Tetragonal PbCuTiO4 from first principles

PbCuTiO4 was modelled from SrCuTiO4 (I4mm; itself made from La2CuO4 by substitution) by replacing Sr by Pb.

Structure relaxed by PBE in the program VASP. Relaxed separately: the machine-learned potential SevenNet-0.

Computing times, on virtual CPUs of a shared server
Method | k-points | One run
PBE (VASP) | 10×10×10 | 2.5 min on 4 CPUs
rSCAN (VASP) | 10×10×10 | 5.7 min on 12 CPUs
SevenNet-0 | n/a | under 1 s on 1 CPU
One run is the wall time to compute the 7-atom cell from scratch, at fixed geometry with those k-points, plus any analysis of its bands, orbitals and charges, which differs between methods.

A machine-learned potential finds that this structure, once disturbed, distorts and gains at least 195 meV per atom. The density of states is a broadened average over interpolated bands, and can be 20% or more from the value at the Fermi level itself.

The crystal is tetragonal (I4mm). Its primitive cell in extended XYZ format, in Å:
7
Lattice="0 -3.6832 0 -3.6832 0 0 1.8416 -1.8416 -6.7044" pbc="T T T"
O -1.842 -3.683 -0.538
O 0 -1.842 -0.538
O -1.842 -3.683 -2.939
O 0 -1.842 -2.939
Ti -1.842 -1.842 -1.893
Cu 0 -3.683 -0.191
Pb 0 -3.683 -4.369

Property | PBE | SevenNet-0
Formation energy (eV/atom) | −1.510 | −1.549
Volume per atom (Å³) | 12.99 | 13.31
Density of states at E_F (states/eV per atom) | 0.16 | n/a

It has no band gap in PBE, and the states at the Fermi level are mainly Ti d and Cu d.

At 0 K, SevenNet-0 finds it unstable, with imaginary vibration at the zone centre (down to 178i cm⁻¹).